Relaxed structures: Zr4C3N

One point defect at a time was put into Zr4C3N: C vacancy (site 2 of 2); O interstitial. The perfect cell has 32 atoms. Its lattice was held, and the atoms relaxed.

A neutral O interstitial in Zr4C3N (R-3m), 32-atom cell, relaxed in PBE (VASP):
33
Lattice="3.3159 5.7433 0 -3.3159 5.7433 0 -3.3159 -1.9144 10.8086" pbc="T T T"
N 1.623 2.892 0.004
N -0.032 5.762 0.011
N 3.281 5.763 0.004
N 1.626 8.633 0.014
Zr 1.612 4.813 1.34
Zr -0.022 1.927 1.373
Zr -1.685 4.81 1.362
Zr -0.035 7.669 1.362
C -0.032 3.865 2.649
C -1.682 6.715 2.554
C 1.611 6.71 2.649
C -0.045 9.598 2.636
Zr -3.438 5.698 3.994
Zr -1.679 8.743 3.994
Zr -1.73 2.913 4.065
Zr -0.052 5.774 4.067
O -2.287 7.063 4.996
C -3.243 1.955 5.45
C -0.125 1.987 5.445
C -1.656 4.703 5.45
C 1.613 4.812 5.393
Zr -1.717 0.966 6.792
Zr -3.321 3.832 6.759
Zr -0.037 3.876 6.792
Zr -1.649 6.695 6.915
C -3.333 0.01 8.201
C -4.996 2.878 8.19
C -1.68 2.885 8.187
C -3.332 5.759 8.19
Zr -3.328 1.937 9.477
Zr -4.989 4.795 9.46
Zr -1.684 4.785 9.477
Zr -3.347 7.676 9.47
